Computed properties of Mo3Co2NiSi3 (P3m1)

The starting structure is that of CoSi2 (Fm-3m), with 1/2 of the Si replaced by Mo and 1/3 of the Co replaced by Ni in one ordered arrangement.

Method
Structure relaxed by r2SCAN in the program VASP. Relaxed separately: PBEsol (VASP) and the machine-learned potential PET-OMat-S.

Computing times, on virtual CPUs of a shared Intel Xeon server
Method | k-points | One run
r2SCAN (VASP) | 10×10×3 | 4.2 min on 2 CPUs
PBEsol (VASP) | 10×10×3 | 2.1 min on 1 CPU
MS-B86bl (VASP) | 10×10×3 | 9.9 min on 1 CPU
PET-OMat-S | n/a | under 1 s on 1 CPU
One run is the wall time to compute the 9-atom cell from scratch, at fixed geometry with those k-points, plus any analysis of its bands, orbitals and charges, which differs between methods.

The properties listed below are for a state with no moment on Co or Ni. The density of states is a broadened average over interpolated bands, and can be 20% or more from the value at the Fermi level itself.

Structure
The crystal is trigonal (P3m1). Its primitive cell in extended XYZ format, in Å:
9
Lattice="3.7935 0 0 -1.8968 3.2853 0 0 0 10.2038" pbc="T T T"
Si 0 0 2.428
Si 1.897 1.095 0.916
Si 0 2.19 9.444
Co 1.897 1.095 3.174
Co 0 2.19 7.048
Ni 0 0 0.059
Mo 1.897 1.095 5.78
Mo 0 2.19 4.188
Mo 0 0 7.778

Stability
At 0 K, PBEsol finds no imaginary vibration at the zone centre. In r2SCAN it is unstable against its elements.

Properties
Formation energy (eV/atom): r2SCAN gives 0.059, PBEsol gives −0.036, PET-OMat-S gives 0.014
Volume per atom (Å³): r2SCAN gives 14.13, PBEsol gives 13.98, PET-OMat-S gives 14.39
Bulk modulus (GPa): PBEsol gives 206, PET-OMat-S gives 179
Density of states at E_F (states/eV per atom): r2SCAN gives 0.55, PBEsol gives 0.62
Shear modulus (GPa): PBEsol gives 34, PET-OMat-S gives 40
Debye temperature from elasticity (K): PBEsol gives 304, PET-OMat-S gives 331
Highest phonon at Γ (cm⁻¹): PBEsol gives 368, PET-OMat-S gives 354

It has no band gap in r2SCAN, and the states at the Fermi level are mainly Mo d and Co d.